Relaxed structures: Sc2Ru3Ni3C2

Biaxial strain was applied to Sc2Ru3Ni3C2 in the (001) plane. Positive strain is tensile. The atoms and the rest of the lattice relaxed, so that the only stress is the imposed one.

Sc2Ru3Ni3C2 (P-4m2), -2% biaxial strain in the (001) plane, relaxed in PBE:
{"group": "P-4m2", "cell": {"a": 3.893, "c": 8.127}, "sites": [["C", "2f", 0.5, 0.5, 0.2372], ["Ni", "1b", 0.5, 0.5, 0], ["Ni", "2g", 0, 0.5, 0.2495], ["Ru", "1c", 0.5, 0.5, 0.5], ["Ru", "2g", 0, 0.5, 0.7489], ["Sc", "1a", 0, 0, 0], ["Sc", "1d", 0, 0, 0.5]]}

Sc2Ru3Ni3C2 (P-4m2), -1% biaxial strain in the (001) plane, relaxed in PBE:
{"group": "P-4m2", "cell": {"a": 3.933, "c": 8.053}, "sites": [["C", "2f", 0.5, 0.5, 0.2384], ["Ni", "1b", 0.5, 0.5, 0], ["Ni", "2g", 0, 0.5, 0.2482], ["Ru", "1c", 0.5, 0.5, 0.5], ["Ru", "2g", 0, 0.5, 0.7503], ["Sc", "1a", 0, 0, 0], ["Sc", "1d", 0, 0, 0.5]]}

Sc2Ru3Ni3C2 (P-4m2), +1% biaxial strain in the (001) plane, relaxed in PBE:
{"group": "P-4m2", "cell": {"a": 4.012, "c": 7.924}, "sites": [["C", "2f", 0.5, 0.5, 0.2398], ["Ni", "1b", 0.5, 0.5, 0], ["Ni", "2g", 0, 0.5, 0.2464], ["Ru", "1c", 0.5, 0.5, 0.5], ["Ru", "2g", 0, 0.5, 0.7522], ["Sc", "1a", 0, 0, 0], ["Sc", "1d", 0, 0, 0.5]]}

Sc2Ru3Ni3C2 (P-4m2), +2% biaxial strain in the (001) plane, relaxed in PBE:
{"group": "P-4m2", "cell": {"a": 4.052, "c": 7.867}, "sites": [["C", "2f", 0.5, 0.5, 0.2401], ["Ni", "1b", 0.5, 0.5, 0], ["Ni", "2g", 0, 0.5, 0.2457], ["Ru", "1c", 0.5, 0.5, 0.5], ["Ru", "2g", 0, 0.5, 0.7529], ["Sc", "1a", 0, 0, 0], ["Sc", "1d", 0, 0, 0.5]]}

Sc2Ru3Ni3C2 (P-4m2), +2% biaxial strain in the (001) plane, other dimensions held, relaxed in PBE:
{"group": "P-4m2", "cell": {"a": 4.052, "c": 7.986}, "sites": [["C", "2f", 0.5, 0.5, 0.2401], ["Ni", "1b", 0.5, 0.5, 0], ["Ni", "2g", 0, 0.5, 0.2468], ["Ru", "1c", 0.5, 0.5, 0.5], ["Ru", "2g", 0, 0.5, 0.7519], ["Sc", "1a", 0, 0, 0], ["Sc", "1d", 0, 0, 0.5]]}
